Relaxed structures: Fe3Sn

In Fe3Sn, one Sn atom in 8 was replaced by As, In or Pb. All runs used one cell of 32 atoms, in which the atoms and the lattice relaxed.

Fe3Sn (Fm-3m), spin-polarized, relaxed in LAK (VASP) (doubtful):
{"group": "Fm-3m", "cell": {"a": 6.188}, "sites": [["Fe", "4b", 0, 0, 0.5], ["Fe", "8c", 0.25, 0.25, 0.25], ["Sn", "4a", 0, 0, 0]]}

As substituting for Sn in Fe3Sn (Fm-3m), 1 in 8, spin-polarized, relaxed in PBEsol (VASP):
{"group": "Fm-3m", "cell": {"a": 11.768}, "sites": [["As", "4a", 0, 0, 0], ["Fe", "8c", 0.25, 0.25, 0.25], ["Fe", "24e", 0, 0, 0.2538], ["Fe", "32f", 0.1175, 0.1175, 0.1175], ["Fe", "32f", 0.1258, 0.1258, 0.3742], ["Sn", "4b", 0, 0, 0.5], ["Sn", "24d", 0, 0.25, 0.25]]}

In substituting for Sn in Fe3Sn (Fm-3m), 1 in 8, spin-polarized, relaxed in PBEsol (VASP):
{"group": "Fm-3m", "cell": {"a": 11.838}, "sites": [["Fe", "8c", 0.25, 0.25, 0.25], ["Fe", "24e", 0, 0, 0.2493], ["Fe", "32f", 0.125, 0.125, 0.375], ["Fe", "32f", 0.1255, 0.1255, 0.1255], ["In", "4a", 0, 0, 0], ["Sn", "4b", 0, 0, 0.5], ["Sn", "24d", 0, 0.25, 0.25]]}

Pb substituting for Sn in Fe3Sn (Fm-3m), 1 in 8, spin-polarized, relaxed in PBEsol (VASP):
{"group": "Fm-3m", "cell": {"a": 11.859}, "sites": [["Fe", "8c", 0.25, 0.25, 0.25], ["Fe", "24e", 0, 0, 0.2515], ["Fe", "32f", 0.125, 0.125, 0.375], ["Fe", "32f", 0.1266, 0.1266, 0.1266], ["Pb", "4a", 0, 0, 0], ["Sn", "4b", 0, 0, 0.5], ["Sn", "24d", 0, 0.25, 0.25]]}

Pb substituting for Sn in Fe3Sn (Fm-3m), 1 in 8, spin-polarized, relaxed in LAK (VASP) (doubtful):
{"group": "Fm-3m", "cell": {"a": 12.414}, "sites": [["Fe", "8c", 0.25, 0.25, 0.25], ["Fe", "24e", 0, 0, 0.2516], ["Fe", "32f", 0.125, 0.125, 0.375], ["Fe", "32f", 0.1266, 0.1266, 0.1266], ["Pb", "4a", 0, 0, 0], ["Sn", "4b", 0, 0, 0.5], ["Sn", "24d", 0, 0.25, 0.25]]}
